Relaxed structures: HfWN2

In HfWN2, a fraction x of the W atoms was replaced by Mo. Every composition used one cell of 12 atoms with 3 of these sites, and the atoms and the lattice relaxed.

Hf3MoW2N6 (P-62m), relaxed in PBEsol (Quantum ESPRESSO):
{"group": "P-62m", "cell": {"a": 5.113, "c": 5.618}, "sites": [["Hf", "3f", 0, 0.3297, 0], ["Mo", "1b", 0, 0, 0.5], ["N", "6i", 0, 0.6608, 0.2698], ["W", "2d", "1/3", "2/3", 0.5]]}

Hf3Mo2WN6 (P-62m), relaxed in PBEsol (Quantum ESPRESSO):
{"group": "P-62m", "cell": {"a": 5.138, "c": 5.553}, "sites": [["Hf", "3f", 0, 0.6629, 0], ["Mo", "2d", "1/3", "2/3", 0.5], ["N", "6i", 0, 0.3274, 0.2656], ["W", "1b", 0, 0, 0.5]]}

HfMoN2 (P-6m2), relaxed in r2SCAN (VASP):
{"group": "P-6m2", "cell": {"a": 2.984, "c": 5.576}, "sites": [["Hf", "1c", "1/3", "2/3", 0], ["Mo", "1f", "2/3", "1/3", 0.5], ["N", "2g", 0, 0, 0.263]]}
